Relaxed structures from a DFT study of interstitial Ti in Si3N4 (P63/m)

They can include metastable forms and reference structures, such as a clean host or a free molecule. Learned potentials proposed many of the starting structures, and made any amorphous part.

A periodic cell (N48Si36Ti, charge +4), relaxed in r2SCAN:
85
Lattice="3.8028 -6.5866 5.8122 -7.6055 0 5.8122 -3.8028 -6.5866 -5.8122" pbc="T T T"
N -2.767 -8.791 -2.172
N -6.231 -6.384 -2.173
N -2.411 -4.588 -2.17
N -1.028 -10.982 -0.701
Si -3.593 -9.269 -0.723
N -5.191 -8.598 -0.722
N -8.993 -6.794 -0.699
N -1.37 -6.786 -0.72
Si -6.228 -5.43 -0.723
Si -1.584 -5.066 -0.722
N -4.846 -4.385 -0.721
N -1.387 -1.99 -0.701
N -7.599 -8.786 0.747
N -0.005 -8.779 0.746
N -2.785 -8.75 0.726
Si -6.001 -8.107 0.724
Si -1.39 -7.732 0.726
N -6.183 -6.39 0.725
N -2.439 -4.626 0.726
Si -4.018 -3.927 0.725
N -3.807 -2.204 0.746
Si -0.213 -10.497 0.752
Si -8.981 -7.743 0.752
Si -2.214 -1.526 0.752
Si -2.388 -12.027 2.193
Si -5.325 -11.579 2.185
N -3.769 -10.964 2.185
N -1.009 -11.002 2.194
Si -3.575 -9.237 2.176
N -5.201 -8.629 2.176
N -9.021 -6.801 2.195
N -1.34 -6.779 2.178
Si -6.21 -5.462 2.175
Si 1.281 -5.413 2.183
Si -9.22 -5.093 2.196
Si -1.621 -5.067 2.176
N -7.609 -4.43 2.184
N -4.87 -4.36 2.176
N -0.029 -4.371 2.184
Si -7.364 -2.775 2.184
Si 0.2 -2.644 2.194
N -1.379 -1.964 2.194
N -6.318 -11.357 3.612
Si -0.21 -10.51 3.646
N -7.613 -8.789 3.62
N 0.006 -8.788 3.62
N -2.792 -8.729 3.635
Si -6.021 -8.114 3.612
Si -8.995 -7.738 3.647
Si -1.374 -7.746 3.614
N -6.164 -6.395 3.633
N 1.585 -6.384 3.61
N -2.454 -4.642 3.634
Si -4.015 -3.907 3.613
N -3.804 -2.191 3.621
N -6.677 -2.019 3.609
Si -2.204 -1.517 3.646
Si -7.838 -10.467 3.681
Si 1.572 -8.145 3.68
Si -5.141 -1.155 3.682
Si -5.39 -11.67 5.126
N -3.811 -10.957 5.093
Si -3.622 -9.24 5.059
N -5.216 -8.596 5.068
N -1.358 -6.808 5.07
Si -6.191 -5.42 5.057
Si 1.393 -5.423 5.124
Si -1.596 -5.105 5.058
N -7.58 -4.394 5.09
N -4.834 -4.364 5.069
N -0.013 -4.412 5.091
Si -7.411 -2.67 5.124
Si -6.043 -8.143 6.5
Si -1.337 -7.751 6.502
Si -4.028 -3.874 6.501
N -6.224 -11.179 6.554
N -2.884 -8.594 6.57
N -6.005 -6.382 6.567
N 1.384 -6.391 6.552
N -2.522 -4.786 6.569
N -6.569 -2.193 6.552
N -5.085 -8.426 7.994
N -1.571 -6.78 7.996
Ti -3.8 -6.591 7.989
N -4.752 -4.562 7.996

A periodic cell (N48Si36Ti, charge +2, atomic moments summing to 1.7 μB), relaxed in r2SCAN:
85
Lattice="3.8028 -6.5866 5.8122 -7.6055 0 5.8122 -3.8028 -6.5866 -5.8122" pbc="T T T"
N -2.776 -8.79 -2.183
N -6.23 -6.4 -2.185
N -2.431 -4.603 -2.183
N -1.023 -11.003 -0.721
Si -3.595 -9.271 -0.73
N -5.183 -8.577 -0.728
N -9.021 -6.811 -0.72
N -1.414 -6.796 -0.727
Si -6.236 -5.45 -0.732
Si -1.605 -5.073 -0.73
N -4.84 -4.423 -0.728
N -1.392 -1.98 -0.721
Si -0.214 -10.506 0.737
N -7.618 -8.8 0.736
N -2.785 -8.773 0.721
N -0.003 -8.793 0.736
Si -6.019 -8.123 0.722
Si -8.995 -7.76 0.738
Si -1.388 -7.747 0.724
N -6.21 -6.401 0.719
N -2.442 -4.621 0.721
Si -4.03 -3.926 0.723
N -3.816 -2.203 0.736
Si -2.228 -1.529 0.736
Si -2.413 -12.035 2.181
Si -5.361 -11.621 2.152
N -3.789 -10.981 2.179
N -1.022 -11.016 2.178
Si -3.593 -9.258 2.17
N -5.194 -8.593 2.176
N -9.033 -6.805 2.179
N -1.394 -6.797 2.178
Si -6.227 -5.459 2.169
Si 1.313 -5.43 2.152
Si -9.22 -5.091 2.182
Si -1.617 -5.077 2.17
N -7.619 -4.426 2.178
N -4.849 -4.407 2.176
N -0.027 -4.387 2.179
Si -7.387 -2.744 2.152
Si 0.196 -2.668 2.182
N -1.382 -1.973 2.178
N -6.299 -11.308 3.618
Si -0.229 -10.524 3.635
N -7.611 -8.77 3.626
N -2.8 -8.766 3.626
N -0.032 -8.802 3.626
Si -6.011 -8.105 3.622
Si -9.004 -7.737 3.636
Si -1.408 -7.749 3.624
N -6.197 -6.391 3.625
N 1.512 -6.396 3.618
N -2.441 -4.639 3.626
Si -4.019 -3.942 3.623
N -3.794 -2.224 3.626
N -6.648 -2.087 3.618
Si -2.204 -1.533 3.635
Si -7.843 -10.451 3.653
Si 1.541 -8.161 3.652
Si -5.134 -1.18 3.653
Si -5.393 -11.673 5.101
N -3.818 -10.99 5.069
Si -3.608 -9.277 5.068
N -5.194 -8.578 5.079
N -1.406 -6.804 5.08
Si -6.236 -5.436 5.067
Si 1.374 -5.43 5.101
Si -1.595 -5.081 5.069
N -7.613 -4.396 5.068
N -4.837 -4.412 5.079
N -0.006 -4.407 5.069
Si -7.417 -2.69 5.101
N -6.233 -11.204 6.538
N -2.799 -8.779 6.525
Si -6.033 -8.109 6.516
Si -1.393 -7.767 6.517
N -6.208 -6.385 6.524
N 1.387 -6.392 6.537
N -2.431 -4.631 6.526
Si -4.011 -3.919 6.516
N -6.591 -2.198 6.538
N -5.126 -8.472 7.999
N -1.53 -6.799 7.999
N -4.779 -4.521 7.999
Ti -3.809 -6.594 8.715

A periodic cell (N48Si36Ti, atomic moments summing to 1.5 μB), relaxed in r2SCAN:
85
Lattice="3.8028 -6.5866 5.8122 -7.6055 0 5.8122 -3.8028 -6.5866 -5.8122" pbc="T T T"
N -2.779 -8.769 -2.184
N -6.215 -6.38 -2.183
N -2.426 -4.615 -2.178
N -1.047 -10.95 -0.698
Si -3.588 -9.262 -0.73
N -5.166 -8.543 -0.731
N -8.974 -6.798 -0.708
N -1.412 -6.796 -0.727
Si -6.23 -5.431 -0.732
Si -1.594 -5.068 -0.726
N -4.822 -4.413 -0.733
N -1.401 -2.03 -0.684
Si -0.211 -10.493 0.741
N -7.605 -8.784 0.726
N -2.783 -8.765 0.725
N 0.009 -8.784 0.727
Si -6.011 -8.11 0.719
Si -8.98 -7.746 0.737
Si -1.376 -7.747 0.724
N -6.194 -6.382 0.72
N -2.44 -4.634 0.724
Si -4.018 -3.916 0.722
N -3.806 -2.2 0.735
Si -2.221 -1.526 0.741
Si -7.378 -2.686 2.146
Si -2.435 -12.012 2.181
N -3.835 -10.991 2.174
N -1.029 -10.99 2.19
Si -3.598 -9.274 2.17
N -5.18 -8.562 2.17
N -9.007 -6.795 2.187
N -1.39 -6.797 2.176
Si -6.223 -5.435 2.169
Si 1.36 -5.426 2.154
Si -9.199 -5.075 2.19
Si -1.596 -5.077 2.166
N -7.607 -4.397 2.177
N -4.826 -4.408 2.177
N -0.009 -4.382 2.165
Si 0.202 -2.665 2.181
N -1.377 -1.963 2.191
Si -0.205 -10.49 3.635
N -7.604 -8.78 3.627
N -2.774 -8.774 3.614
N 0.032 -8.773 3.63
Si -6.012 -8.102 3.615
Si -1.368 -7.753 3.623
Si -8.988 -7.743 3.635
N -6.205 -6.382 3.618
N 1.474 -6.356 3.63
N -2.426 -4.628 3.614
Si -4.005 -3.925 3.624
N -3.793 -2.208 3.639
N -6.622 -2.131 3.637
Si -2.207 -1.514 3.638
N -6.267 -11.256 3.656
Si -7.833 -10.491 3.659
Si 1.648 -8.1 3.651
Si -5.162 -1.164 3.651
Si -5.396 -11.665 5.107
N -3.812 -10.98 5.077
Si -3.591 -9.27 5.063
N -5.171 -8.55 5.06
N -1.404 -6.795 5.073
Si -6.232 -5.431 5.068
Si 1.387 -5.42 5.098
Si -1.582 -5.064 5.064
N -7.607 -4.393 5.079
N -4.826 -4.413 5.07
N 0.003 -4.391 5.07
Si -7.409 -2.677 5.103
N -2.755 -8.813 6.503
Si -6.012 -8.099 6.51
Si -1.387 -7.757 6.518
N -6.237 -6.379 6.513
N 1.404 -6.382 6.543
N -2.402 -4.561 6.488
Si -3.999 -3.913 6.514
N -6.583 -2.177 6.547
N -6.237 -11.214 6.556
N -5.141 -8.507 7.961
N -1.474 -6.821 7.987
Si -1.648 -5.077 7.966
N -4.787 -4.459 7.98
Ti -3.802 -6.588 8.714

A periodic cell (N48Si36Ti, charge -2), relaxed in r2SCAN:
85
Lattice="3.8028 -6.5866 5.8122 -7.6055 0 5.8122 -3.8028 -6.5866 -5.8122" pbc="T T T"
N -2.792 -8.757 -2.18
N -6.195 -6.38 -2.181
N -2.427 -4.626 -2.18
N -1.091 -10.879 -0.668
Si -3.583 -9.275 -0.728
N -5.169 -8.549 -0.732
N -8.868 -6.796 -0.668
N -1.419 -6.793 -0.729
Si -6.242 -5.434 -0.729
Si -1.584 -5.056 -0.727
N -4.819 -4.426 -0.731
N -1.444 -2.09 -0.674
Si -0.215 -10.481 0.748
N -7.598 -8.794 0.732
N 0.009 -8.774 0.735
N -2.796 -8.749 0.726
Si -6.014 -8.11 0.718
Si -8.966 -7.75 0.749
Si -1.377 -7.744 0.721
N -6.178 -6.378 0.724
N -2.433 -4.638 0.727
Si -4.014 -3.915 0.719
N -3.813 -2.2 0.731
Si -2.225 -1.536 0.747
Si -2.438 -12.012 2.186
N -3.835 -10.989 2.166
N -1.032 -10.985 2.198
Si -3.608 -9.274 2.165
N -5.184 -8.553 2.172
N -8.991 -6.791 2.199
N -1.408 -6.802 2.174
Si -6.227 -5.417 2.164
Si -9.182 -5.061 2.186
Si -1.573 -5.077 2.165
N -7.598 -4.361 2.166
N -4.814 -4.415 2.173
N 0.027 -4.416 2.165
Si 0.214 -2.694 2.186
N -1.381 -1.993 2.196
Si -0.203 -10.497 3.639
N -7.611 -8.804 3.638
N -2.785 -8.779 3.605
N 0.016 -8.781 3.635
Si -6.03 -8.107 3.616
Si -8.984 -7.754 3.64
Si -1.378 -7.758 3.616
N -6.215 -6.378 3.603
N -2.415 -4.61 3.604
Si -4.003 -3.902 3.616
N -3.817 -2.184 3.634
N -6.624 -2.139 3.649
Si -2.22 -1.518 3.638
N -6.243 -11.253 3.651
Si -7.84 -10.553 3.663
Si 1.64 -8.104 3.661
N 1.453 -6.372 3.651
Si -5.216 -1.109 3.661
Si -5.426 -11.694 5.107
N -3.824 -10.99 5.076
Si -3.598 -9.284 5.057
N -5.177 -8.557 5.053
N -1.409 -6.795 5.053
Si -6.241 -5.417 5.053
Si 1.424 -5.44 5.107
Si -1.572 -5.063 5.054
N -7.605 -4.368 5.075
N -4.822 -4.412 5.052
N 0.018 -4.405 5.076
Si -7.413 -2.632 5.105
N -2.738 -8.834 6.469
Si -6.007 -8.087 6.508
Si -1.396 -7.75 6.508
N -6.288 -6.385 6.464
N -2.389 -4.539 6.466
Si -3.998 -3.925 6.507
N -6.24 -11.203 6.566
N 1.41 -6.393 6.564
N -6.579 -2.171 6.563
Si -3.574 -9.197 7.952
N -5.181 -8.522 7.968
N -1.429 -6.815 7.963
Si -6.17 -5.485 7.95
Si -1.663 -5.087 7.951
N -4.79 -4.422 7.963
Ti -3.801 -6.582 8.782

A periodic cell (N48Si36Ti, charge -2, atomic moments summing to 0.9 μB), relaxed in r2SCAN:
85
Lattice="3.8028 -6.5866 5.8122 -7.6055 0 5.8122 -3.8028 -6.5866 -5.8122" pbc="T T T"
N -2.788 -8.774 -2.173
N -6.203 -6.376 -2.174
N -2.415 -4.611 -2.172
N -1.064 -10.94 -0.658
Si -3.596 -9.268 -0.726
N -5.177 -8.545 -0.731
N -8.943 -6.785 -0.659
N -1.424 -6.802 -0.73
Si -6.224 -5.428 -0.727
Si -1.585 -5.071 -0.724
N -4.809 -4.42 -0.731
N -1.403 -2.04 -0.664
N -7.607 -8.786 0.726
N -2.796 -8.757 0.723
N 0.002 -8.783 0.727
Si -6.021 -8.107 0.717
Si -1.381 -7.749 0.719
N -6.181 -6.376 0.723
N -2.429 -4.633 0.723
Si -4.01 -3.91 0.719
N -3.804 -2.196 0.725
Si -0.213 -10.491 0.757
Si -8.98 -7.747 0.757
Si -2.217 -1.529 0.753
Si -2.434 -12.007 2.194
N -3.836 -10.989 2.17
N -1.025 -10.988 2.209
Si -3.608 -9.275 2.164
N -5.19 -8.567 2.164
N -9 -6.792 2.21
N -1.403 -6.801 2.166
Si -6.225 -5.414 2.163
Si -9.178 -5.061 2.196
Si -1.574 -5.076 2.163
N -7.595 -4.358 2.169
N -4.819 -4.403 2.166
N 0.026 -4.418 2.169
Si 0.206 -2.696 2.196
N -1.383 -1.989 2.207
Si -0.194 -10.489 3.641
N -7.616 -8.821 3.635
N -2.778 -8.775 3.596
N 0.033 -8.774 3.634
Si -6.033 -8.118 3.608
Si -8.985 -7.764 3.641
Si -1.368 -7.757 3.61
N -6.211 -6.387 3.595
N -2.421 -4.603 3.597
Si -4.01 -3.893 3.609
N -3.829 -2.171 3.635
Si -2.229 -1.515 3.642
N -6.232 -11.253 3.666
Si -7.838 -10.572 3.661
Si 1.66 -8.093 3.659
N 1.455 -6.361 3.664
N -6.631 -2.148 3.664
Si -5.235 -1.102 3.662
Si -3.59 -9.271 5.048
N -5.175 -8.558 5.044
N -1.416 -6.791 5.043
Si -6.23 -5.431 5.047
N -4.821 -4.416 5.043
Si -5.393 -11.666 5.118
N -3.804 -10.98 5.079
Si 1.39 -5.428 5.12
Si -1.586 -5.062 5.051
N -7.603 -4.392 5.078
N 0.001 -4.395 5.079
Si -7.405 -2.673 5.116
N -2.741 -8.821 6.465
Si -6.014 -8.098 6.499
Si -1.39 -7.749 6.497
N -6.264 -6.391 6.465
N -2.401 -4.552 6.468
Si -4.004 -3.918 6.5
N -6.233 -11.207 6.574
N 1.416 -6.386 6.573
N -6.588 -2.173 6.573
Si -3.57 -9.196 7.957
N -5.174 -8.509 7.952
N -1.454 -6.816 7.952
Si -6.175 -5.487 7.955
Si -1.661 -5.084 7.957
N -4.778 -4.443 7.951
Ti -3.802 -6.587 8.718

A periodic cell (N48Si36Ti, charge -4, atomic moments summing to 1.4 μB), relaxed in r2SCAN:
85
Lattice="3.8028 -6.5866 5.8122 -7.6055 0 5.8122 -3.8028 -6.5866 -5.8122" pbc="T T T"
N -2.832 -8.829 -2.166
N -6.174 -6.384 -2.155
N -2.561 -4.752 -2.026
N -4.851 -4.3 -0.755
N -1.083 -10.928 -0.681
Si -3.624 -9.286 -0.71
N -5.207 -8.62 -0.749
N -8.961 -6.87 -0.747
N -1.477 -6.82 -0.718
Si -6.153 -5.424 -0.679
N -1.387 -1.893 -0.74
Si -1.697 -5.085 -0.615
N -7.603 -8.779 0.688
N -0.046 -8.712 0.731
Si -6.007 -8.149 0.737
Si -9.017 -7.768 0.746
Si -1.433 -7.742 0.731
N -5.894 -6.425 0.706
Si -4.039 -3.845 0.691
N -3.801 -2.141 0.697
Si -2.214 -1.481 0.713
N -2.845 -8.76 0.751
N -2.487 -4.605 0.806
Si -0.183 -10.454 0.852
Si -9.678 -4.301 2.121
N -8.001 -4.153 2.092
Si -2.496 -12.023 2.209
N -3.884 -11.019 2.2
N -1.203 -10.941 2.184
Si -3.661 -9.298 2.205
N -5.272 -8.733 2.166
N -9.071 -6.94 2.18
N -1.481 -6.788 2.195
Si -1.617 -5.066 2.215
N -0.025 -4.404 2.164
N -4.78 -4.271 2.152
Si 0.196 -2.687 2.158
N -1.379 -1.955 2.161
Si -5.639 -5.765 2.375
Ti -7.797 -5.734 3.382
Si -0.184 -10.43 3.501
N -6.282 -11.321 3.635
Si 1.544 -8.002 3.644
Si -8.995 -7.86 3.599
Si -1.472 -7.747 3.642
N -4.704 -6.608 3.609
N 1.366 -6.291 3.647
Si -3.995 -3.874 3.63
N -6.603 -2.178 3.628
N -3.783 -2.171 3.592
Si -2.204 -1.512 3.631
Si -5.19 -1.191 3.623
Si -7.82 -10.523 3.688
N -7.589 -8.851 3.678
N -2.825 -8.833 3.655
N -0.04 -8.693 3.658
Si -5.988 -7.956 3.686
N -2.404 -4.563 3.656
Si -5.861 -5.739 4.822
Si -5.406 -11.756 5.077
N -3.809 -11.056 5.108
Si -3.645 -9.324 5.123
N -1.47 -6.784 5.084
Si 1.372 -5.377 5.112
Si -1.634 -5.069 5.105
N -7.746 -4.395 5.066
N -0.048 -4.402 5.142
N -4.82 -4.318 5.08
Si -7.44 -2.737 5.055
N -5.25 -8.713 5.172
N -6.407 -11.45 6.375
N -2.808 -8.739 6.537
Si -6.051 -8.057 6.545
Si -1.41 -7.74 6.524
N -6.067 -6.34 6.514
N -2.488 -4.665 6.547
Si -4.042 -3.886 6.539
N -6.62 -2.223 6.505
N 1.373 -6.361 6.552
Si -6.207 -5.405 7.944
Si -3.665 -9.182 7.991
N -5.178 -8.318 8.029
N -1.428 -6.817 7.983
Si -1.659 -5.096 7.997
N -4.833 -4.372 8.007

A periodic cell (N48Si36Ti, charge -3, atomic moments summing to 0.2 μB), relaxed in r2SCAN:
85
Lattice="3.8028 -6.5866 5.8122 -7.6055 0 5.8122 -3.8028 -6.5866 -5.8122" pbc="T T T"
N -2.794 -8.761 -2.177
N -6.194 -6.377 -2.178
N -2.422 -4.624 -2.177
N -1.088 -10.888 -0.651
Si -3.585 -9.275 -0.725
N -5.17 -8.547 -0.731
N -1.424 -6.796 -0.733
Si -6.24 -5.434 -0.726
Si -1.583 -5.058 -0.725
N -4.817 -4.426 -0.732
N -1.438 -2.085 -0.656
N -8.875 -6.795 -0.649
N -7.602 -8.805 0.734
N 0.017 -8.771 0.734
N -2.792 -8.749 0.725
Si -6.019 -8.116 0.716
Si -1.371 -7.744 0.718
N -6.177 -6.38 0.726
N -2.436 -4.635 0.723
Si -4.018 -3.907 0.717
N -3.82 -2.191 0.732
Si -0.211 -10.479 0.757
Si -8.967 -7.758 0.759
Si -2.229 -1.533 0.755
Si -2.433 -12.008 2.189
N -3.83 -10.986 2.166
N -1.026 -10.983 2.206
Si -3.607 -9.271 2.164
N -5.184 -8.554 2.169
N -8.993 -6.794 2.206
N -1.411 -6.801 2.17
Si -6.225 -5.417 2.164
Si -9.18 -5.063 2.189
Si -1.576 -5.076 2.161
N -7.596 -4.364 2.166
N -4.812 -4.415 2.169
N 0.022 -4.415 2.166
Si 0.207 -2.693 2.192
N -1.387 -1.992 2.205
Si -0.197 -10.492 3.641
N -7.616 -8.817 3.637
N -2.778 -8.78 3.599
N 0.028 -8.778 3.636
Si -6.033 -8.116 3.614
Si -8.985 -7.761 3.641
Si -1.37 -7.758 3.614
N -6.218 -6.384 3.598
N -2.416 -4.601 3.599
Si -4.008 -3.896 3.612
N -3.826 -2.175 3.636
Si -2.227 -1.515 3.643
N -6.233 -11.24 3.654
Si -7.847 -10.573 3.667
Si 1.663 -8.099 3.666
N 1.441 -6.368 3.654
N -6.619 -2.155 3.655
Si -5.232 -1.095 3.669
Si -3.595 -9.284 5.049
N -5.174 -8.557 5.044
N -1.413 -6.791 5.043
Si -6.24 -5.419 5.046
N -4.822 -4.417 5.043
Si -5.424 -11.693 5.109
N -3.823 -10.991 5.073
Si 1.421 -5.44 5.112
Si -1.574 -5.06 5.05
N -7.605 -4.371 5.072
N 0.017 -4.404 5.074
Si -7.412 -2.636 5.108
N -2.728 -8.856 6.46
Si -5.991 -8.076 6.506
Si -1.413 -7.74 6.504
N -6.315 -6.381 6.458
N -2.373 -4.521 6.462
Si -3.997 -3.946 6.506
N -6.237 -11.206 6.572
N 1.412 -6.389 6.573
N -6.584 -2.173 6.572
Si -6.176 -5.491 7.95
Si -3.565 -9.197 7.953
N -5.174 -8.52 7.961
N -1.44 -6.81 7.96
Si -1.661 -5.079 7.952
N -4.789 -4.435 7.957
Ti -3.801 -6.586 8.724

A periodic cell (N48Si36Ti, charge -1, atomic moments summing to 0.7 μB), relaxed in r2SCAN:
85
Lattice="3.8028 -6.5866 5.8122 -7.6055 0 5.8122 -3.8028 -6.5866 -5.8122" pbc="T T T"
N -2.786 -8.771 -2.178
N -6.204 -6.378 -2.179
N -2.419 -4.614 -2.176
N -1.061 -10.942 -0.674
Si -3.595 -9.263 -0.728
N -5.175 -8.544 -0.733
N -8.944 -6.786 -0.673
N -1.422 -6.801 -0.73
Si -6.224 -5.43 -0.729
Si -1.589 -5.071 -0.726
N -4.81 -4.421 -0.732
N -1.403 -2.039 -0.676
Si -0.212 -10.491 0.748
N -7.605 -8.784 0.725
N -2.795 -8.756 0.725
N 0 -8.783 0.726
Si -6.016 -8.106 0.718
Si -8.977 -7.745 0.749
Si -1.382 -7.747 0.721
N -6.184 -6.377 0.722
N -2.43 -4.634 0.726
Si -4.011 -3.914 0.72
N -3.802 -2.199 0.725
Si -2.217 -1.529 0.747
Si -2.432 -12.01 2.189
N -3.83 -10.988 2.17
N -1.025 -10.99 2.199
Si -3.605 -9.273 2.167
N -5.186 -8.563 2.168
N -8.999 -6.792 2.201
N -1.401 -6.8 2.171
Si -6.227 -5.418 2.166
Si -9.182 -5.064 2.192
Si -1.577 -5.075 2.168
N -7.598 -4.364 2.169
N -4.82 -4.406 2.171
N 0.022 -4.414 2.17
Si 0.208 -2.692 2.189
N -1.379 -1.984 2.199
Si -0.198 -10.491 3.638
N -7.613 -8.813 3.636
N -2.778 -8.774 3.605
N 0.027 -8.776 3.635
Si -6.029 -8.113 3.613
Si -8.984 -7.759 3.639
Si -1.37 -7.754 3.615
N -6.212 -6.385 3.604
N -2.423 -4.607 3.606
Si -4.01 -3.898 3.616
N -3.824 -2.177 3.635
Si -2.225 -1.515 3.637
N -6.236 -11.255 3.658
Si -7.832 -10.557 3.658
Si 1.647 -8.094 3.658
N 1.452 -6.363 3.659
N -6.628 -2.147 3.657
Si -5.225 -1.114 3.658
Si -5.389 -11.665 5.112
N -3.802 -10.98 5.078
Si -3.59 -9.272 5.057
N -5.175 -8.557 5.054
N -1.412 -6.792 5.056
Si -6.234 -5.432 5.056
Si 1.386 -5.424 5.112
Si -1.586 -5.062 5.058
N -7.607 -4.394 5.079
N -4.823 -4.416 5.056
N 0 -4.391 5.079
Si -7.406 -2.677 5.111
N -2.741 -8.822 6.479
Si -6.019 -8.099 6.505
Si -1.386 -7.753 6.505
N -6.267 -6.391 6.477
N -2.4 -4.552 6.481
Si -4.002 -3.914 6.506
N -6.233 -11.206 6.563
N 1.412 -6.385 6.561
N -6.585 -2.175 6.561
Si -3.576 -9.207 7.958
N -5.172 -8.509 7.959
N -1.452 -6.814 7.958
Si -6.183 -5.477 7.959
Si -1.647 -5.083 7.959
N -4.78 -4.443 7.96
Ti -3.803 -6.589 8.715

A periodic cell (N48Si36Ti, charge +1, atomic moments summing to 2.2 μB), relaxed in r2SCAN:
85
Lattice="3.8028 -6.5866 5.8122 -7.6055 0 5.8122 -3.8028 -6.5866 -5.8122" pbc="T T T"
N -2.783 -8.782 -2.185
N -6.218 -6.398 -2.186
N -2.435 -4.614 -2.184
N -1.04 -10.975 -0.715
Si -3.595 -9.273 -0.731
N -5.182 -8.572 -0.73
N -8.989 -6.809 -0.714
N -1.419 -6.798 -0.728
Si -6.238 -5.449 -0.732
Si -1.604 -5.072 -0.73
N -4.836 -4.426 -0.729
N -1.407 -2.01 -0.717
Si -0.217 -10.502 0.734
N -7.615 -8.801 0.734
N -2.788 -8.771 0.722
N -0.003 -8.79 0.734
Si -6.02 -8.124 0.723
Si -8.99 -7.759 0.735
Si -1.387 -7.747 0.724
N -6.205 -6.399 0.72
N -2.443 -4.625 0.722
Si -4.03 -3.923 0.723
N -3.819 -2.203 0.734
Si -2.229 -1.534 0.733
Si -2.416 -12.033 2.178
Si -5.377 -11.634 2.155
N -3.795 -10.985 2.176
N -1.024 -11.011 2.179
Si -3.596 -9.263 2.171
N -5.19 -8.583 2.177
N -9.027 -6.806 2.181
N -1.406 -6.799 2.178
Si -6.23 -5.453 2.17
Si 1.333 -5.437 2.154
Si -9.215 -5.089 2.18
Si -1.612 -5.077 2.172
N -7.619 -4.418 2.176
N -4.842 -4.414 2.177
N -0.021 -4.391 2.176
Si -7.39 -2.723 2.155
Si 0.197 -2.673 2.18
N -1.385 -1.979 2.179
N -6.278 -11.279 3.626
Si -0.226 -10.519 3.634
N -7.611 -8.778 3.629
N -2.797 -8.772 3.625
N -0.027 -8.798 3.628
Si -6.014 -8.107 3.625
Si 1.556 -8.148 3.649
Si -9.001 -7.743 3.635
Si -1.405 -7.75 3.626
N -6.203 -6.39 3.624
N 1.475 -6.393 3.626
N -2.438 -4.632 3.626
Si -4.019 -3.936 3.625
N -3.801 -2.219 3.628
N -6.633 -2.121 3.627
Si -2.21 -1.533 3.633
Si -7.84 -10.473 3.65
Si -5.154 -1.172 3.651
Si -5.4 -11.677 5.096
N -3.819 -10.993 5.071
Si -3.605 -9.281 5.071
N -5.188 -8.57 5.079
N -1.417 -6.802 5.08
Si -6.239 -5.437 5.07
Si 1.381 -5.433 5.096
Si -1.593 -5.076 5.072
N -7.615 -4.395 5.071
N -4.833 -4.421 5.079
N -0.003 -4.407 5.071
Si -7.417 -2.683 5.097
N -6.239 -11.212 6.538
N -2.781 -8.807 6.52
Si -6.027 -8.105 6.521
Si -1.4 -7.763 6.521
N -6.24 -6.386 6.519
N 1.399 -6.394 6.537
N -2.415 -4.6 6.521
Si -4.01 -3.926 6.521
N -6.595 -2.188 6.539
N -5.148 -8.503 7.991
N -1.493 -6.803 7.991
N -4.794 -4.488 7.991
Ti -3.812 -6.597 8.714

A periodic cell (N48Si36Ti, charge +3, atomic moments summing to 0.9 μB), relaxed in r2SCAN:
85
Lattice="3.8028 -6.5866 5.8122 -7.6055 0 5.8122 -3.8028 -6.5866 -5.8122" pbc="T T T"
N -2.766 -8.798 -2.182
N -6.241 -6.402 -2.185
N -2.427 -4.588 -2.181
N -1.012 -11.014 -0.718
Si -3.591 -9.274 -0.73
N -5.18 -8.584 -0.726
N -9.043 -6.817 -0.726
N -1.407 -6.791 -0.725
Si -6.238 -5.451 -0.732
Si -1.605 -5.069 -0.729
N -4.846 -4.421 -0.727
N -1.389 -1.966 -0.719
Si -0.211 -10.505 0.746
N -7.621 -8.804 0.74
N -2.778 -8.775 0.719
N 0.004 -8.791 0.741
Si -6.02 -8.127 0.722
Si -8.997 -7.761 0.746
Si -1.386 -7.745 0.724
N -6.218 -6.405 0.718
N -2.445 -4.614 0.719
Si -4.034 -3.923 0.723
N -3.82 -2.197 0.742
Si -2.229 -1.525 0.744
Si -5.357 -11.609 2.145
Si 1.284 -5.418 2.146
Si -7.376 -2.752 2.146
Si -2.41 -12.034 2.183
N -3.79 -10.984 2.179
N -1.019 -11.019 2.183
Si -3.59 -9.258 2.166
N -5.198 -8.607 2.175
N -9.037 -6.804 2.183
N -1.383 -6.793 2.178
Si -6.228 -5.462 2.166
Si -9.221 -5.092 2.187
Si -1.625 -5.077 2.166
N -7.621 -4.421 2.182
N -4.859 -4.398 2.175
N -0.037 -4.377 2.18
Si 0.195 -2.659 2.186
N -1.38 -1.967 2.18
N -6.327 -11.353 3.612
Si -0.231 -10.524 3.639
N -7.609 -8.775 3.623
N -2.803 -8.763 3.622
N -0.032 -8.798 3.625
Si -6.009 -8.104 3.618
Si -9.002 -7.735 3.639
Si -1.412 -7.748 3.622
N -6.193 -6.392 3.622
N 1.562 -6.398 3.603
N -2.443 -4.644 3.624
Si -4.017 -3.951 3.62
N -3.785 -2.233 3.625
N -6.666 -2.041 3.615
Si -2.196 -1.533 3.639
Si -7.854 -10.444 3.66
Si 1.536 -8.174 3.659
Si -5.106 -1.191 3.659
Si -5.395 -11.676 5.111
N -3.825 -10.991 5.064
Si -3.61 -9.277 5.059
N -5.197 -8.585 5.075
N -1.399 -6.805 5.08
Si -6.233 -5.435 5.059
Si 1.379 -5.428 5.105
Si -1.592 -5.084 5.061
N -7.609 -4.392 5.065
N -4.839 -4.408 5.077
N -0.002 -4.413 5.062
Si -7.422 -2.687 5.11
N -6.23 -11.198 6.542
N -2.81 -8.769 6.523
Si -6.032 -8.106 6.506
Si -1.398 -7.769 6.512
N -6.187 -6.379 6.531
N 1.38 -6.391 6.537
N -2.434 -4.645 6.524
Si -4.006 -3.922 6.507
N -6.588 -2.201 6.54
N -5.1 -8.43 8.005
N -1.579 -6.798 8.014
N -4.761 -4.568 8.002
Ti -3.811 -6.597 8.711
